Crystal record: Mg3Al2P4 (C2/c)

This crystal was built from Ca3Al2P4 (C2/c) by replacing Ca by Mg.

Method
r2SCAN: meta-GGA DFT (VASP), gave the structure
HSE06: hybrid DFT (VASP), at the r2SCAN geometry
PBEsol: plane-wave DFT (VASP), relaxed for itself

Computing times, on virtual CPUs of a shared Intel Xeon server
Method | k-points | One run
r2SCAN (VASP) | 3×3×3 | 4.3 min on 1 CPU
PBEsol (VASP) | 3×3×3 | 1.9 min on 1 CPU
r2SCAN+rVV10 (VASP) | 3×3×3 | 7.9 min on 2 CPUs
rMS-RPBEl (VASP) | 3×3×3 | 4.1 min on 1 CPU
r2SCAN0 (VASP) | 2×2×2 | 2.3 min on 6 CPUs
HSE06 (VASP) | 2×2×2 | 1.9 min on 6 CPUs
One run is the wall time to compute the 18-atom cell from scratch, at fixed geometry with those k-points, plus any analysis of its bands, orbitals and charges, which differs between methods.

The formation energy's elemental references include orthorhombic P.

Structure
The crystal is monoclinic (C2/c). Its primitive cell in POSCAR format:
Mg3Al2P4
1.0
6.1413 -4.2603 -0.0231
6.1413 4.2603 -0.0231
-0.0626 0 6.8144
Al P Mg
4 8 6
Direct
0.0705 0.318 0.5951
0.9295 0.682 0.4049
0.682 0.9295 0.9049
0.318 0.0705 0.0951
0.772 0.4541 0.4346
0.228 0.5459 0.5654
0.5459 0.228 0.0654
0.4541 0.772 0.9346
0.0356 0.2393 0.9229
0.9644 0.7607 0.0771
0.7607 0.9644 0.5771
0.2393 0.0356 0.4229
0.9016 0.0984 0.25
0.0984 0.9016 0.75
0.7526 0.513 0.0633
0.2474 0.487 0.9367
0.487 0.2474 0.4367
0.513 0.7526 0.5633

Properties
Property | Method and value
Band gap (eV) | r2SCAN gives 1.67, HSE06 gives 1.93, PBEsol gives 1.15
Formation energy (eV/atom) | r2SCAN gives −0.711, PBEsol gives −0.573
Volume per atom (Å³) | r2SCAN gives 19.81, PBEsol gives 19.55
Mean static permittivity | PBEsol gives 19.8

In r2SCAN the gap is indirect; the valence edge is mainly P p; the conduction edge is mainly Al s and Mg s. r2SCAN0 typically makes a semiconductor's gap 0.7 eV too wide. The hybrid r2SCAN0 in the program VASP disagrees on the band gap, giving 2.87 eV.

Stability
At 0 K, PBEsol finds no imaginary vibration at the zone centre.